Relaxed structures: HfZrSi4

Films of HfZrSi4 with (010) faces were cut to different thicknesses. Each has the bulk's composition, and bare surfaces. Indices refer to the conventional cell of the ordered crystal (Amm2). The in-plane lattice was held at the bulk's, and all atoms relaxed.

The (010) surface of HfZrSi4 (Amm2), 3.7 Å film, relaxed in PBE (Quantum ESPRESSO):
12
Lattice="3.6662 0 0 0 14.706 0 0 0 14.8477" pbc="T T F"
Si 1.833 0.474 5.062
Si 0 13.739 5.342
Si 0 4.249 6.476
Hf 0 1.553 6.679
Si 1.833 10.7 7.175
Zr 1.833 13.403 7.275
Zr 1.833 6.05 7.572
Si 1.833 3.347 7.673
Hf 0 8.906 8.169
Si 0 11.602 8.371
Si 0 6.386 9.505
Si 1.833 7.827 9.786

The (010) surface of HfZrSi4 (Amm2), 5.5 Å film, relaxed in PBE (Quantum ESPRESSO):
18
Lattice="3.6662 0 0 0 14.706 0 0 0 16.6955" pbc="T T F"
Si 1.833 0.802 6.379
Zr 1.833 5.92 6.509
Hf 0 8.742 6.516
Si 0 14.07 6.5
Si 0 3.864 6.622
Si 1.833 10.764 6.615
Hf 0 1.613 8.348
Si 1.833 3.803 8.348
Si 0 6.489 8.348
Si 1.833 8.173 8.348
Si 0 10.869 8.348
Zr 1.833 13.081 8.348
Si 0 3.864 10.073
Si 1.833 10.764 10.081
Zr 1.833 5.92 10.187
Hf 0 8.742 10.179
Si 0 14.07 10.195
Si 1.833 0.802 10.316

The (010) surface of HfZrSi4 (Amm2), 7.4 Å film, relaxed in PBE (Quantum ESPRESSO):
24
Lattice="3.6662 0 0 0 14.706 0 0 0 18.5432" pbc="T T F"
Si 1.833 0.797 6.198
Si 0 14.059 6.217
Si 1.833 10.806 6.645
Si 0 3.842 6.663
Zr 1.833 5.916 6.675
Hf 0 8.758 6.677
Hf 0 1.534 8.211
Zr 1.833 13.167 8.177
Si 1.833 3.712 8.318
Si 0 10.966 8.298
Si 0 6.537 8.505
Si 1.833 8.141 8.5
Si 1.833 0.788 10.043
Si 0 13.89 10.038
Si 0 3.613 10.245
Si 1.833 11.065 10.225
Hf 0 8.887 10.332
Zr 1.833 5.814 10.366
Hf 0 1.405 11.866
Si 1.833 3.453 11.899
Si 0 11.195 11.881
Zr 1.833 13.269 11.869
Si 0 6.706 12.326
Si 1.833 8.15 12.345
